Crystal record: AuGaGeTe4 (I-4)

This crystal was derived from AuGaGeSe4 (I-4; itself made from CuAlGeSe4 by substitution) by replacing Se by Te.

Method
Structure relaxed by PBE in our DFT code. Also run on that structure: the hybrid HSE06@PBE (GPAW). Relaxed separately: the machine-learned potential MACE-MPA-0.

Computing times, on virtual CPUs of a shared Intel Xeon (Granite Rapids) server
Method | k-points | One run
PBE (our DFT code) | 6×6×6 | 1.8 min on 1 CPU
HSE06@PBE (GPAW) | 4×4×4 | not given
MACE-MPA-0 | n/a | under 1 s on 1 CPU
One run is the wall time to compute the 7-atom cell from scratch, at fixed geometry with those k-points, plus any analysis of its bands, orbitals and charges, which differs between methods.

Spin-orbit coupling is left out of the properties listed below, though the crystal holds Te.

Properties
Property | PBE | HSE06@PBE | MACE-MPA-0
Band gap (eV) | 0.27 | 0.80 | n/a
Formation energy (eV/atom) | −0.167 | n/a | −0.186
Volume per atom (Å³) | 31.84 | n/a | 31.92
Bulk modulus (GPa) | n/a | n/a | 27

The PBE gap is so narrow that the bands may be crossed or inverted.

Stability
At 0 K, MACE-MPA-0 finds no imaginary vibration in a supercell of 56 atoms.

Structure
The crystal is tetragonal, I-4 (No. 82), with a = 6.122 Å, c = 11.896 Å. Its sites are Ga 2d (1/2, 0, 1/4); Ge 2b (0, 0, 1/2); Te 8g (0.239, 0.275, 0.1362); Au 2a (0, 0, 0). Ga has 4 Te at 2.69 Å; Ge has 4 Te at 2.66 Å.